Relaxed structures: LaAu2ZnAl

The outermost plane of Al on both faces of a (100) film of LaAu2ZnAl was replaced by Si, Ga or Ge. The film has 20 atoms in its cell. They relaxed, at the in-plane lattice that an earlier step gave it.

A (100) film of LaAu2ZnAl, about 8 Å thick, relaxed in PBEsol:
20
Lattice="11.2041 0 0 0 4.2762 0 0 0 19.2956" pbc="T T F"
Al 8.384 0 6.484
Au 9.671 2.138 6.51
Zn 2.606 0 6.551
Au 1.19 2.138 6.608
La 5.893 2.138 6.703
Au 4.357 0 8.387
Al 2.903 2.138 8.506
La 11.118 0 8.587
Au 7.05 0 8.718
Zn 8.449 2.138 8.827
Zn 2.847 0 10.469
Au 1.448 2.138 10.578
La 5.516 2.138 10.709
Al 8.505 0 10.789
Au 9.959 2.138 10.909
La 0.291 0 12.592
Au 6.792 0 12.688
Zn 8.208 2.138 12.745
Au 4.069 0 12.786
Al 2.782 2.138 12.811

A (100) film of LaAu2ZnAl, about 8 Å thick, relaxed in r2SCAN:
20
Lattice="11.2041 0 0 0 4.2762 0 0 0 19.2956" pbc="T T F"
Al 8.378 0 6.412
Au 9.688 2.138 6.434
Zn 2.693 0 6.471
Au 1.253 2.138 6.561
La 5.811 2.138 6.619
Au 4.315 0 8.435
Au 7.034 0 8.642
La 11.148 0 8.552
Al 2.867 2.138 8.564
Zn 8.436 2.138 8.752
Zn 2.834 0 10.544
Al 8.469 0 10.732
Au 1.432 2.138 10.654
La 5.546 2.138 10.743
Au 9.917 2.138 10.861
La 0.209 0 12.677
Au 6.855 0 12.735
Zn 8.295 2.138 12.825
Au 4.086 0 12.862
Al 2.776 2.138 12.884

A (100) film of LaAu2ZnAl, about 8 Å thick, with Si for the outermost Al, relaxed in PBEsol:
20
Lattice="11.2041 0 0 0 4.2762 0 0 0 19.328" pbc="T T F"
Si 8.388 0 6.536
Zn 2.462 0 6.638
Au 1.03 2.138 6.688
La 6.207 2.138 6.663
Au 9.487 2.138 6.686
Au 4.479 0 8.189
Al 2.962 2.138 8.342
La 10.983 0 8.656
Au 7.163 0 8.832
Zn 8.463 2.138 9.129
Zn 2.86 0 10.199
Au 1.561 2.138 10.496
La 5.381 2.138 10.672
Al 8.564 0 10.986
Au 10.081 2.138 11.139
Au 3.885 0 12.642
Au 6.632 0 12.64
La 0.605 0 12.665
Zn 8.064 2.138 12.69
Si 2.786 2.138 12.792

A (100) film of LaAu2ZnAl, about 8 Å thick, with Si for the outermost Al, relaxed in r2SCAN:
20
Lattice="11.2041 0 0 0 4.2762 0 0 0 19.328" pbc="T T F"
Si 8.388 0 6.484
Zn 2.517 0 6.56
Au 1.069 2.138 6.613
La 6.173 2.138 6.604
Au 9.489 2.138 6.631
Au 4.443 0 8.201
Al 2.931 2.138 8.35
La 11.001 0 8.631
Au 7.157 0 8.808
Zn 8.455 2.138 9.094
Zn 2.853 0 10.233
Au 1.555 2.138 10.519
La 5.399 2.138 10.697
Al 8.533 0 10.978
Au 10.045 2.138 11.127
La 0.571 0 12.724
Au 3.887 0 12.697
Au 6.671 0 12.715
Si 2.786 2.138 12.844
Zn 8.119 2.138 12.768

A (100) film of LaAu2ZnAl, about 8 Å thick, with Ga for the outermost Al, relaxed in PBEsol:
20
Lattice="11.2041 0 0 0 4.2762 0 0 0 19.328" pbc="T T F"
Ga 8.328 0 6.397
Zn 2.543 0 6.578
Au 1.134 2.138 6.629
Au 9.622 2.138 6.619
La 6.047 2.138 6.736
Au 4.411 0 8.294
Al 2.946 2.138 8.417
La 11.046 0 8.613
Au 7.086 0 8.834
Zn 8.458 2.138 8.979
Zn 2.856 0 10.349
Au 1.484 2.138 10.494
La 5.444 2.138 10.715
Al 8.548 0 10.911
Au 10.013 2.138 11.034
La 0.445 0 12.592
Au 4.02 0 12.709
Au 6.736 0 12.699
Zn 8.145 2.138 12.75
Ga 2.726 2.138 12.931

A (100) film of LaAu2ZnAl, about 8 Å thick, with Ga for the outermost Al, relaxed in r2SCAN:
20
Lattice="11.2041 0 0 0 4.2762 0 0 0 19.328" pbc="T T F"
Ga 8.324 0 6.296
Zn 2.611 0 6.508
Au 9.631 2.138 6.544
Au 1.182 2.138 6.569
La 5.998 2.138 6.655
Au 4.372 0 8.327
Al 2.91 2.138 8.449
La 11.065 0 8.585
Au 7.081 0 8.777
Zn 8.449 2.138 8.921
Zn 2.847 0 10.407
Au 1.479 2.138 10.551
La 5.463 2.138 10.743
Al 8.512 0 10.879
Au 9.974 2.138 11.001
La 0.396 0 12.673
Au 4.029 0 12.784
Au 6.784 0 12.759
Zn 8.213 2.138 12.82
Ga 2.722 2.138 13.032

A (100) film of LaAu2ZnAl, about 8 Å thick, with Ge for the outermost Al, relaxed in PBEsol:
20
Lattice="11.2041 0 0 0 4.2762 0 0 0 19.328" pbc="T T F"
Ge 8.33 0 6.409
Zn 2.49 0 6.625
Au 1.068 2.138 6.676
La 6.172 2.138 6.691
Au 9.546 2.138 6.69
Au 4.467 0 8.219
Al 2.97 2.138 8.349
La 10.982 0 8.641
Au 7.144 0 8.859
Zn 8.454 2.138 9.095
Zn 2.852 0 10.233
Au 1.542 2.138 10.469
La 5.38 2.138 10.687
Al 8.572 0 10.979
Au 10.069 2.138 11.108
La 0.57 0 12.637
Au 3.944 0 12.638
Au 6.67 0 12.652
Zn 8.092 2.138 12.703
Ge 2.728 2.138 12.919

A (100) film of LaAu2ZnAl, about 8 Å thick, with Ge for the outermost Al, relaxed in r2SCAN:
20
Lattice="11.2041 0 0 0 4.2762 0 0 0 19.328" pbc="T T F"
Ge 8.329 0 6.358
Zn 2.546 0 6.547
Au 1.107 2.138 6.602
La 6.14 2.138 6.631
Au 9.552 2.138 6.634
Au 4.431 0 8.232
Al 2.939 2.138 8.353
La 10.997 0 8.614
Au 7.136 0 8.84
Zn 8.445 2.138 9.059
Zn 2.843 0 10.269
Au 1.534 2.138 10.488
La 5.395 2.138 10.714
Al 8.541 0 10.975
Au 10.033 2.138 11.096
La 0.538 0 12.697
Au 3.95 0 12.694
Au 6.709 0 12.726
Zn 8.148 2.138 12.781
Ge 2.727 2.138 12.97
